Crystal record: Mg2NiGa3 (Pmm2)

Mg2NiGa3 was built from Mg2PdGa3 (Pmm2) by replacing Pd by Ni.

Method
The geometry is from r2SCAN (our DFT code, 500 eV cutoff) under symmetry constraints. Values from the hybrid HSE06 (our DFT code), PBEsol (our DFT code) and the hybrid HSE12+SOC (our DFT code) follow a separate relaxation.

Computing times, on virtual CPUs of a shared AMD EPYC server
Method | k-points | One run
r2SCAN (our DFT code) | 11×8×5 | 41 s on 1 CPU
r2SCAN (VASP) | 11×8×5 | not given
PBEsol (our DFT code) | 11×8×5 | 32 s on 1 CPU
rMS-RPBEl (VASP) | 11×8×5 | not given
r2SCAN+rVV10 (our DFT code) | 11×8×5 | 34 s on 1 CPU
HSE06 (our DFT code) | 9×7×4 | 64 s on 4 CPUs
HSE12+SOC (our DFT code) | 9×7×4 | 4.1 min on 12 CPUs
PBEsol+DMFT (w2dynamics) | 12×8×6 | not given
One run is the wall time to compute the 6-atom cell from scratch, at fixed geometry with those k-points, plus any analysis of its bands, orbitals and charges, which differs between methods. DMFT's k-points and times are for primitive cells, which can have fewer atoms, and one run covers its bands and all the iterations of its loop.

A machine-learned potential finds that this structure, once disturbed, distorts and gains at least 16 meV per atom. The properties listed below are for a state with no moment on Ni. HSE06 tends to make a metal's bands too wide and its moments too large, so a GGA is often nearer to measurement. HSE12+SOC tends to make a metal's bands too wide and its moments too large, so a GGA is often nearer to measurement. HSE12 is a refit of the screened hybrid HSE06, with more exact exchange. The density of states is a broadened average over interpolated bands, and can be 20% or more from the value at the Fermi level itself. A review of the runs doubts the density of states from HSE06 (our DFT code) and HSE12+SOC (our DFT code), as the k-mesh, or the interpolation on it, may be too coarse.

Structure
The crystal is orthorhombic (Pmm2). Its primitive cell in extended XYZ format, in Å:
6
Lattice="3.1701 0 0 0 4.2047 0 0 0 7.4508" pbc="T T T"
Mg 0 0 0.066
Mg 0 2.102 3.401
Ga 1.585 0 4.678
Ga 1.585 2.102 1.154
Ga 1.585 2.102 6.064
Ni 1.585 0 2.304

Properties
Property | r2SCAN | HSE06 | PBEsol | HSE12+SOC
Formation energy (eV/atom) | −0.185 | −0.197 | −0.204 | n/a
Volume per atom (Å³) | 16.55 | 17.02 | 16.37 | 16.94
Bulk modulus (GPa) | n/a | n/a | 71 | n/a
Density of states at E_F (states/eV per atom) | 0.33 | 0.30 | 0.34 | 0.28
Highest phonon at Γ (cm⁻¹) | n/a | n/a | 267 | n/a

It has no band gap in r2SCAN, and the states at the Fermi level are mainly Ga p and Ni d. It has none in HSE06 or HSE12+SOC either. Dynamical mean-field theory (PBEsol+DMFT in w2dynamics; U = 8.5 eV and J = 0.93 eV on Ni d) describes the paramagnet at 600 K. Such results depend on U and J. The paramagnet is a Fermi liquid. It has a mass enhancement of 1.1 and no large unscreened d moment.

Stability
At 0 K, PBEsol finds no imaginary vibration at the zone centre, though the machine-learned potential PET-OMat-S finds it unstable, with imaginary vibration in a supercell of 48 atoms (down to 58i cm⁻¹).